Relaxed structures: InAlN2

In InAlN2, every In atom was replaced by Sc, Ga or As. Each began in the structure of InAlN2, and the atoms and the lattice relaxed within its symmetry.

AsAlN2 (P3m1), unstable to distortion according to a learned potential, relaxed in PBE (VASP) (doubtful):
{"group": "P3m1", "cell": {"a": 3.108, "c": 6.979}, "sites": [["Al", "1a", 0, 0, 0.5095], ["As", "1c", "2/3", "1/3", 0.9572], ["N", "1a", 0, 0, 0.8194], ["N", "1c", "2/3", "1/3", 0.4739]]}
